Computed properties of LuAlF6 (Fm-3m)

The starting structure is a calculated one from the Alexandria database (agm002389169).

How was it computed?
The geometry is from HSE06 (VASP, 520 eV cutoff) under symmetry constraints. Values from r2SCAN (VASP) and the machine-learned potential SevenNet-0 follow a separate relaxation.

Computing times, on virtual CPUs of a shared AMD EPYC server
Method | k-points | One run
HSE06 (VASP) | 3×3×3 | 4.9 min on 4 CPUs
r2SCAN (VASP) | 6×6×6 | 2.5 min on 2 CPUs
r2SCAN+D4 (VASP) | 6×6×6 | 12 min on 1 CPU
mTASK (VASP) | 6×6×6 | 4 min on 1 CPU
DD-r2SCANH (VASP) | 3×3×3 | 4.4 min on 4 CPUs
SevenNet-0 | n/a | under 1 s on 1 CPU
One run is the wall time to compute the 8-atom cell from scratch, at fixed geometry with those k-points, plus any analysis of its bands, orbitals and charges, which differs between methods. One run of DD-r2SCANH (VASP) leaves out the run for its permittivity. Semilocal runs correct the energies, forces and stresses of HSE06 (VASP) for a coarse k-mesh, and a single run's time leaves them out.

The HSE06 k-mesh is coarse, which can put its gap about 0.05 eV off.

Where are the atoms?
The crystal is cubic (Fm-3m). Its primitive cell in fractional coordinates:
a, b, c = 5.586, 5.586, 5.586 Å; α, β, γ = 60°, 60°, 60°
F 0.2713 0.2713 0.7287
F 0.7287 0.7287 0.2713
F 0.2713 0.7287 0.2713
F 0.7287 0.2713 0.7287
F 0.7287 0.2713 0.2713
F 0.2713 0.7287 0.7287
Al 0.5 0.5 0.5
Lu 0 0 0

Lu has 6 F at 2.14 Å; Al has 6 F at 1.81 Å.

What does the calculation predict?
Property | Method and value
Band gap (eV) | HSE06 gives 9.43, r2SCAN gives 7.52
Formation energy (eV/atom) | HSE06 gives −4.004, r2SCAN gives −4.123, SevenNet-0 gives −3.849
Volume per atom (Å³) | HSE06 gives 15.41, r2SCAN gives 15.25, SevenNet-0 gives 15.36
Bulk modulus (GPa) | SevenNet-0 gives 99
Harmonic-mean electron mass (m_e) | r2SCAN gives 0.597
Shear modulus (GPa) | SevenNet-0 gives 47

In HSE06 the gap is direct; the conduction edge is mainly F s and Lu s. The hybrid DD-r2SCANH in the program VASP disagrees on the band gap, giving 13.37 eV.

What is known of its stability?
At 0 K, PBEsol in the program GPAW finds a vibration that is very soft or unstable.